Computed properties of Fe5B2Pb (I4/mcm)

Fe5B2Pb was derived from Fe5B2Si (I4/mcm) by replacing Si by Pb.

How was it computed?
We optimised the atoms and lattice with plane-wave PBEsol in GPAW, keeping the symmetry. We then ran r2SCAN (VASP) on the result. For comparison we relaxed it with the machine-learned potential SevenNet-l3i5.

Computing times, on virtual CPUs of a shared AMD EPYC server
Method | k-points | One run
PBEsol (GPAW) | 8×8×8 | 9.6 min on 8 CPUs
r2SCAN (VASP) | 8×8×8 | not given
MS-B86bl (VASP) | 8×8×8 | not given
SevenNet-l3i5 | n/a | under 1 s on 1 CPU
PBEsol+DMFT (w2dynamics) | 6×6×6 | not given
One run is the wall time to compute the 16-atom cell from scratch, at fixed geometry with those k-points, plus any analysis of its bands, orbitals and charges, which differs between methods. DMFT's k-points and times are for primitive cells, which can have fewer atoms, and one run covers its bands and all the iterations of its loop.

The cell's proportions changed by 28% as it relaxed. The spins were started parallel, and another order may lie lower.

What does the calculation predict?
Property | PBEsol | SevenNet-l3i5 | r2SCAN
Formation energy (eV/atom) | −0.019 | −0.039 | n/a
Spin moment per atom (μB) | 1.06 | n/a | 1.37
Volume per atom (Å³) | 11.63 | 12.65 | n/a
Bulk modulus (GPa) | n/a | 89 | n/a

It has no band gap in PBEsol, and the states at the Fermi level are mainly Fe d. Dynamical mean-field theory (PBEsol+DMFT in w2dynamics; U = 6.6 eV and J = 0.82 eV on Fe d) describes the paramagnet at 600 K. Such results depend on U and J. The paramagnet is a metal whose quasiparticles are damped, so its mass enhancement is rough. It has a mass enhancement of 3.1 and unscreened d moments of up to 1.2 μB.

What is known of its stability?
At 0 K, SevenNet-l3i5 finds no imaginary vibration at the zone centre.

Where are the atoms?
The crystal is tetragonal (I4/mcm). Its primitive cell in POSCAR format:
Fe5B2Pb
1.0
-2.6916 2.6916 6.4234
2.6916 -2.6916 6.4234
2.6916 2.6916 -6.4234
B Pb Fe
4 2 10
Direct
0.8802 0.3802 0.2605
0.1198 0.6198 0.7395
0.3802 0.1198 0.5
0.6198 0.8802 0.5
0.25 0.25 0
0.75 0.75 0
0 0 0
0.5 0.5 0
0.778 0.278 0.8426
0.222 0.722 0.1574
0.278 0.4354 0.5
0.722 0.5646 0.5
0.4354 0.9354 0.1574
0.5646 0.0646 0.8426
0.9354 0.778 0.5
0.0646 0.222 0.5